Crystal record: Ho2NiB6P4 (Pbam)

The starting structure is that of Y2NiB10 (Pbam), with Y replaced by Ho, and the B on one of its sites replaced by P.

Method
VASP relaxed the atoms and the lattice in PBE, with PBE PAW potentials (B, P, Ni_pv, Ho_3), a 520 eV cutoff, Gaussian smearing of 0.1 eV and 5×3×5 k-points along the computed cell's own vectors. The spins are collinear and spin–orbit coupling is left out, so no moment has an orbital part. An atom's moment is the part within a sphere round it, so the atoms' moments needn't add up to the cell's.

Computing times, on virtual CPUs of a shared server
Method | k-points | Work | Runs | Total CPU time
PBE (VASP) | 5×3×5 | 1 cell of 26 atoms, relaxed | 5 | 2.4 h
A total includes any relaxation, mostly from another method's geometry, and further runs for band edges, spin states, other properties or references, whose cells and meshes can differ.

A machine-learned potential finds that the relaxed structure, once disturbed, distorts and gains about 178 meV per atom or more. The atoms moved far, or the cell changed much in shape, as it relaxed. So its bonds may not be those of the starting structure. The 4f electrons of Ho are frozen in the core, as in Ho³⁺, so no computed moment includes theirs. By Hund's rules the free ion has 10 μB, from spin and orbit together, and a crystal's field can lower that. The PBE formation energy is against the pure elements, each relaxed by the same method, and has no fitted corrections. In a test on known compounds, such values lay typically 0.05 eV per atom from measured enthalpies, and over 0.18 in one case of ten. It doesn't show whether the crystal is stable against other compounds.

Results
Property | Method and value
Net spin moment of the 26-atom cell, without the 4f electrons of Ho | PBE gives 0.00 μB
Formation energy | PBE gives −0.062 eV/atom
Volume | PBE gives 14.17 Å³ per atom

In PBE the state given has no atom with a moment of 0.1 μB or more, and no gap or one of under 0.1 eV. Its spins started with sizes of 1.5 μB on Ni. The crystal was first relaxed from a start with parallel spins, and one other pattern of signs was then tried at that geometry. That ended with much the same moments as the first. An order that wasn't tried may lie lower. The relaxation kept the symmetry of the atoms and their starting spins. Any distortions of under 0.02 Å were then averaged out.

Structure
The crystal is orthorhombic (Pbam). Its 26-atom cell in extended XYZ format, in Å:
26
Lattice="5.5675 0 0 0 11.0003 0 0 0 6.0172" pbc="T T T"
B 2.117 0.468 0
B 3.45 10.532 0
B 0.667 5.968 0
B 4.901 5.032 0
B 1.844 2.221 0
B 3.723 8.779 0
B 0.94 7.722 0
B 4.628 3.279 0
B 0.131 2.062 0
B 5.436 8.938 0
B 2.652 7.562 0
B 2.915 3.438 0
P 1.18 1.287 1.609
P 4.387 9.713 4.408
P 4.387 9.713 1.609
P 1.603 6.787 4.408
P 1.18 1.287 4.408
P 3.964 4.213 1.609
P 3.964 4.213 4.408
P 1.603 6.787 1.609
Ni 0 0 0
Ni 2.784 5.5 0
Ho 1.38 4.132 3.009
Ho 4.187 6.868 3.009
Ho 1.404 9.632 3.009
Ho 4.164 1.368 3.009

Spin moments in μB, without the 4f electrons of Ho, in the same order of atoms:
PBE: 0.00 0.00 0.00 0.00 0.00 0.00 0.00 0.00 0.00 0.00 0.00 0.00 0.00 0.00 0.00 0.00 0.00 0.00 0.00 0.00 0.00 0.00 0.00 0.00 0.00 0.00